Relaxed structures: NbPdSi

The amount of Pb in NbPdSi was varied, by putting it in place of one Nb atom in cells of 24 and 12 atoms. In each cell the atoms and the lattice relaxed.

NbPdSi (Pnma), relaxed in HSEsol:
{"group": "Pnma", "cell": {"a": 6.412, "b": 3.713, "c": 7.376}, "sites": [["Nb", "4c", 0.0271, 0.25, 0.8368], ["Pd", "4c", 0.1484, 0.25, 0.4377], ["Si", "4c", 0.2302, 0.75, 0.6307]]}

Pb substituting for Nb in NbPdSi (Pnma), 12.5% Pb, relaxed in r2SCAN:
24
Lattice="-6.5255 3.8107 -0.0263 6.5255 3.8107 0.0263 -0.0308 -3.8107 -7.4944" pbc="T T T"
Pd -2.362 0.953 -7.045
Pd 4.254 0.953 -7.011
Si -4.768 0.953 -6.461
Si 1.716 0.953 -6.55
Nb -0.178 -0.991 -6.244
Nb -0.178 2.897 -6.244
Nb -3.473 2.967 -5.055
Nb 3.052 2.749 -5.029
Si -1.489 0.953 -4.86
Si 5.024 0.953 -4.689
Pd 0.871 0.953 -4.271
Pd 0.978 4.763 -4.139
Pd -1.034 -0.949 -3.266
Pd -1.034 2.854 -3.266
Si 1.392 2.756 -2.79
Si -5.133 2.96 -2.816
Pb -3.102 0.953 -2.545
Nb 3.358 0.953 -2.535
Nb 0.16 4.763 -1.235
Nb 0.258 0.953 -1.147
Si 4.855 2.8 -0.881
Si -1.67 2.917 -0.908
Pd 2.329 2.819 -0.46
Pd -4.196 2.898 -0.487

Pb substituting for Nb in NbPdSi (Pnma), 12.5% Pb, relaxed in PBEsol:
24
Lattice="-6.456 3.8084 -0.0244 6.456 3.8084 0.0244 -0.0285 -3.8084 -7.4486" pbc="T T T"
Pd -2.329 0.952 -7.01
Pd 4.209 0.952 -6.962
Si 1.69 0.952 -6.522
Si -4.729 0.952 -6.428
Nb -0.179 -0.99 -6.192
Nb -0.179 2.894 -6.192
Nb 3.022 2.764 -5.014
Nb -3.434 2.948 -5.038
Si -1.479 0.952 -4.821
Si 4.956 0.952 -4.648
Pd 0.877 0.952 -4.245
Pd 0.961 4.761 -4.115
Pd -1.016 -0.947 -3.254
Pd -1.016 2.851 -3.254
Si 1.395 2.757 -2.778
Si -5.061 2.956 -2.802
Pb -3.066 0.952 -2.513
Nb 3.334 0.952 -2.487
Nb 0.246 0.952 -1.157
Nb 0.158 4.761 -1.246
Si 4.806 2.803 -0.876
Si -1.65 2.91 -0.901
Pd 2.299 2.814 -0.452
Pd -4.157 2.898 -0.476

Pb substituting for Nb in NbPdSi (Pnma), 12.5% Pb, relaxed in HSE06:
24
Lattice="-6.5259 3.78 -0.0263 6.5259 3.78 0.0263 -0.0309 -3.78 -7.4804" pbc="T T T"
Pd -2.36 0.945 -7.032
Pd 4.258 0.945 -7.009
Si 1.717 0.945 -6.521
Si -4.755 0.945 -6.441
Nb -0.175 -0.987 -6.245
Nb -0.175 2.877 -6.245
Nb 3.061 2.718 -5.007
Nb -3.465 2.952 -5.034
Si -1.482 0.945 -4.86
Si 5.038 0.945 -4.689
Pd 0.866 0.945 -4.266
Pd 0.997 4.725 -4.129
Pd -1.049 -0.934 -3.253
Pd -1.049 2.824 -3.253
Si 1.373 2.73 -2.776
Si -5.153 2.94 -2.802
Nb 3.344 0.945 -2.563
Pb -3.113 0.945 -2.547
Nb 0.156 4.725 -1.226
Nb 0.269 0.945 -1.126
Si 4.854 2.774 -0.884
Si -1.672 2.896 -0.911
Pd 2.335 2.806 -0.46
Pd -4.191 2.864 -0.487

Pb substituting for Nb in NbPdSi (Pnma), 25% Pb, relaxed in r2SCAN:
12
Lattice="0 -3.7444 0 -6.693 0 -0.1216 -0.1411 0 -7.675" pbc="T T T"
Pd -2.426 -2.808 -7.248
Si -4.961 -2.808 -6.706
Nb -0.254 -0.936 -6.401
Nb -3.644 -0.936 -5.295
Si -1.619 -2.808 -4.989
Pd -5.883 -2.808 -4.439
Pd -1.139 -0.936 -3.334
Si -5.441 -0.936 -3.002
Pb -3.284 -2.808 -2.67
Nb -6.448 -2.808 -1.26
Si -1.603 -0.936 -0.894
Pd -4.303 -0.936 -0.541

Pb substituting for Nb in NbPdSi (Pnma), 25% Pb, relaxed in PBEsol:
12
Lattice="0 -3.7323 0 -6.6412 0 -0.1018 -0.1185 0 -7.6156" pbc="T T T"
Pd -2.401 -2.799 -7.185
Si -4.919 -2.799 -6.652
Nb -0.239 -0.933 -6.342
Nb -3.599 -0.933 -5.24
Si -1.591 -2.799 -4.94
Pd -5.812 -2.799 -4.387
Pd -1.105 -0.933 -3.316
Si -5.371 -0.933 -2.948
Pb -3.231 -2.799 -2.63
Nb -6.413 -2.799 -1.247
Si -1.603 -0.933 -0.886
Pd -4.276 -0.933 -0.531

Pb substituting for Nb in NbPdSi (Pnma), 25% Pb, relaxed in HSEsol:
12
Lattice="0 -3.6891 0 -6.6347 0 -0.1166 -0.1352 0 -7.6172" pbc="T T T"
Pd -2.399 -2.767 -7.193
Si -4.902 -2.767 -6.644
Nb -0.242 -0.922 -6.364
Nb -3.598 -0.922 -5.254
Si -1.595 -2.767 -4.953
Pd -5.819 -2.767 -4.398
Pd -1.14 -0.922 -3.304
Si -5.409 -0.922 -2.959
Pb -3.259 -2.767 -2.656
Nb -6.395 -2.767 -1.233
Si -1.605 -0.922 -0.895
Pd -4.257 -0.922 -0.551

Pb substituting for Nb in NbPdSi (Pnma), 25% Pb, relaxed in HSE06:
12
Lattice="0 -3.7064 0 -6.6935 0 -0.1174 -0.1361 0 -7.6837" pbc="T T T"
Pd -2.417 -2.78 -7.261
Si -4.946 -2.78 -6.698
Nb -0.245 -0.927 -6.42
Nb -3.628 -0.927 -5.308
Si -1.613 -2.78 -5.003
Pd -5.87 -2.78 -4.437
Pd -1.151 -0.927 -3.333
Si -5.463 -0.927 -2.983
Pb -3.289 -2.78 -2.675
Nb -6.45 -2.78 -1.24
Si -1.603 -0.927 -0.9
Pd -4.302 -0.927 -0.548
